Relaxed structures: In5P3As2

In In5P3As2, every In atom was replaced by Al or Ga. Each began in the structure of In5P3As2, and the atoms and the lattice relaxed within its symmetry.

Ga5P3As2 (Cm), held on the lattice of In5P3As2, relaxed in PBEsol (VASP):
{"group": "Cm", "cell": {"a": 13.983, "b": 4.219, "c": 10.323, "beta": 119.56}, "sites": [["As", "2a", 0.1984, 0, 0.5462], ["As", "2a", 0.3008, 0.5, 0.9532], ["Ga", "2a", 0.0047, 0, 0.9998], ["Ga", "2a", 0.0947, 0.5, 0.3912], ["Ga", "2a", 0.1961, 0, 0.7997], ["Ga", "2a", 0.2998, 0.5, 0.208], ["Ga", "2a", 0.4045, 0, 0.6011], ["P", "2a", 0.0009, 0, 0.7501], ["P", "2a", 0.1004, 0.5, 0.1486], ["P", "2a", 0.3998, 0, 0.3521]]}
